KNa4LiSb2 (R-3m)

KNa4LiSb2 was built from K5CuSb2 (R-3m) by replacing 80% of the K by Na in an ordered pattern, then replacing Cu by Li.

Structure relaxed by PBEsol in the program GPAW. Also run on that structure: the hybrid HSE03 (VASP) and r2SCAN (VASP). Relaxed separately: the machine-learned potential SevenNet-0+D3(BJ).

Computing times, on virtual CPUs of a shared server
Method | k-points | One run
PBEsol (GPAW) | 6×6×6 | 5 min on 6 CPUs
r2SCAN (VASP) | 6×6×6 | not given
HSE03 (VASP) | 3×3×3 | not given
SevenNet-0+D3(BJ) | n/a | under 1 s on 1 CPU
One run is the wall time to compute the 8-atom cell from scratch, at fixed geometry with those k-points, plus any analysis of its bands, orbitals and charges, which differs between methods.

{"space_group": "R-3m (No. 166, hexagonal axes)", "abc_angstrom": [5.35, 5.35, 28.551], "angles": [90, 90, 120], "sites": [["K", "3b", 0, 0, 0.5], ["Na", "6c", 0, 0, 0.3821], ["Na", "6c", 0, 0, 0.2245], ["Li", "3a", 0, 0, 0], ["Sb", "6c", 0, 0, 0.0918]]}

Property | Method and value
Band gap (eV) | PBEsol gives 0.32, HSE03 gives 0.74, r2SCAN gives 0.83
Formation energy (eV/atom) | PBEsol gives −0.412, SevenNet-0+D3(BJ) gives −0.434
Volume per atom (Å³) | PBEsol gives 29.49, SevenNet-0+D3(BJ) gives 28.58
Bulk modulus (GPa) | SevenNet-0+D3(BJ) gives 20
Harmonic-mean electron mass (m_e) | PBEsol gives 0.084, r2SCAN gives 0.138
Harmonic-mean hole mass (m_e) | PBEsol gives 0.42, r2SCAN gives 0.48

In PBEsol the gap is indirect; the valence edge is mainly Sb p; the conduction edge is mainly Sb s and Na s. Local-orbital PBE+D3(BJ) in the program CP2K has no result, as its relaxation didn't settle in 14 steps.

At 0 K, SevenNet-0+D3(BJ) finds no imaginary vibration in a supercell of 32 atoms.